Relaxed structures: Ge3SiC4

One point defect at a time was put into Ge3SiC4: Si vacancy; Ge vacancy (site 1 of 2). The perfect cell has 32 atoms. Its lattice was held, and the atoms relaxed.

Ge3SiC4 (P-6m2), relaxed in r2SCAN+D3(BJ):
{"group": "P-6m2", "cell": {"a": 3.179, "c": 13.823}, "sites": [["C", "1c", "1/3", "2/3", 0], ["C", "1d", "1/3", "2/3", 0.5], ["C", "2g", 0, 0, 0.2539], ["Ge", "1a", 0, 0, 0], ["Ge", "2i", "2/3", "1/3", 0.2541], ["Si", "1b", 0, 0, 0.5]]}

Ge3SiC4 (P-6m2), relaxed in rVV10:
{"group": "P-6m2", "cell": {"a": 3.219, "c": 14.186}, "sites": [["C", "1c", "1/3", "2/3", 0], ["C", "1d", "1/3", "2/3", 0.5], ["C", "2g", 0, 0, 0.2527], ["Ge", "1a", 0, 0, 0], ["Ge", "2i", "2/3", "1/3", 0.2527], ["Si", "1b", 0, 0, 0.5]]}

Ge3SiC4 (P-6m2), relaxed in r2SCAN+rVV10:
{"group": "P-6m2", "cell": {"a": 3.182, "c": 13.82}, "sites": [["C", "1c", "1/3", "2/3", 0], ["C", "1d", "1/3", "2/3", 0.5], ["C", "2g", 0, 0, 0.2535], ["Ge", "1a", 0, 0, 0], ["Ge", "2i", "2/3", "1/3", 0.2534], ["Si", "1b", 0, 0, 0.5]]}

A neutral Si vacancy in Ge3SiC4 (P-6m2), 32-atom cell, spin-polarized, relaxed in r2SCAN+D3(BJ):
{"group": "P-6m2", "cell": {"a": 6.358, "c": 13.823}, "sites": [["C", "1e", "2/3", "1/3", 0], ["C", "1f", "2/3", "1/3", 0.5], ["C", "2g", 0, 0, 0.2534], ["C", "3j", 0.1667, 0.3333, 0], ["C", "3k", 0.2014, 0.4028, 0.5], ["C", "6n", 0.5001, 0.0003, 0.2537], ["Ge", "1a", 0, 0, 0], ["Ge", "2h", "1/3", "2/3", 0.2559], ["Ge", "3j", 0, 0.5, 0], ["Ge", "6n", 0.3331, 0.1665, 0.2532], ["Si", "3k", 0.5073, 0.0146, 0.5]]}

A neutral Si vacancy in Ge3SiC4 (P-6m2), 32-atom cell, spin-polarized, relaxed in rVV10:
{"group": "P-6m2", "cell": {"a": 6.438, "c": 14.186}, "sites": [["C", "1c", "1/3", "2/3", 0], ["C", "1d", "1/3", "2/3", 0.5], ["C", "2i", "2/3", "1/3", 0.2517], ["C", "3j", 0.3333, 0.1667, 0], ["C", "3k", 0.2708, 0.1354, 0.5], ["C", "6n", 0.1667, 0.3335, 0.2523], ["Ge", "1e", "2/3", "1/3", 0], ["Ge", "2g", 0, 0, 0.2557], ["Ge", "3j", 0.1667, 0.3334, 0], ["Ge", "6n", 0.5001, 0.0003, 0.2536], ["Si", "3k", 0.173, 0.346, 0.5]]}

A neutral Si vacancy in Ge3SiC4 (P-6m2), 32-atom cell, spin-polarized, relaxed in r2SCAN+rVV10:
{"group": "P-6m2", "cell": {"a": 6.364, "c": 13.82}, "sites": [["C", "1e", "2/3", "1/3", 0], ["C", "1f", "2/3", "1/3", 0.5], ["C", "2g", 0, 0, 0.2535], ["C", "3j", 0.1667, 0.3333, 0], ["C", "3k", 0.2014, 0.4027, 0.5], ["C", "6n", 0.5001, 0.0002, 0.2536], ["Ge", "1a", 0, 0, 0], ["Ge", "2h", "1/3", "2/3", 0.256], ["Ge", "3j", 0, 0.5, 0], ["Ge", "6n", 0.3331, 0.1665, 0.2532], ["Si", "3k", 0.5074, 0.0148, 0.5]]}

A neutral Ge vacancy (site 1 of 2) in Ge3SiC4 (P-6m2), 32-atom cell, spin-polarized, relaxed in r2SCAN+D3(BJ):
{"group": "P-6m2", "cell": {"a": 6.358, "c": 13.823}, "sites": [["C", "1e", "2/3", "1/3", 0], ["C", "1f", "2/3", "1/3", 0.5], ["C", "2g", 0, 0, 0.2529], ["C", "3j", 0.1647, 0.3294, 0], ["C", "3k", 0.1668, 0.3335, 0.5], ["C", "6n", 0.5, 0, 0.2477], ["Ge", "2h", "1/3", "2/3", 0.249], ["Ge", "3j", 0.5005, 0.001, 0], ["Ge", "6n", 0.3325, 0.1662, 0.2477], ["Si", "1b", 0, 0, 0.5], ["Si", "3k", 0.0001, 0.5, 0.5]]}

A neutral Ge vacancy (site 1 of 2) in Ge3SiC4 (P-6m2), 32-atom cell, spin-polarized, relaxed in rVV10 (doubtful):
{"group": "P-6m2", "cell": {"a": 6.438, "c": 14.186}, "sites": [["C", "1e", "2/3", "1/3", 0], ["C", "1f", "2/3", "1/3", 0.5], ["C", "2g", 0, 0, 0.2547], ["C", "3j", 0.1639, 0.3278, 0], ["C", "3k", 0.1667, 0.3335, 0.5], ["C", "6n", 0.5, 0.0001, 0.2499], ["Ge", "2h", "1/3", "2/3", 0.2504], ["Ge", "3j", 0.5007, 0.0013, 0], ["Ge", "6n", 0.3326, 0.1663, 0.2496], ["Si", "1b", 0, 0, 0.5], ["Si", "3k", 0.5, 0, 0.5]]}

A neutral Ge vacancy (site 1 of 2) in Ge3SiC4 (P-6m2), 32-atom cell, spin-polarized, relaxed in r2SCAN+rVV10:
{"group": "P-6m2", "cell": {"a": 6.364, "c": 13.82}, "sites": [["C", "1e", "2/3", "1/3", 0], ["C", "1f", "2/3", "1/3", 0.5], ["C", "2g", 0, 0, 0.2525], ["C", "3j", 0.1646, 0.3292, 0], ["C", "3k", 0.1668, 0.3335, 0.5], ["C", "6n", 0.5, 0, 0.2472], ["Ge", "2h", "1/3", "2/3", 0.2486], ["Ge", "3j", 0.5005, 0.001, 0], ["Ge", "6n", 0.3325, 0.1662, 0.2472], ["Si", "1b", 0, 0, 0.5], ["Si", "3k", 0.0001, 0.5, 0.5]]}
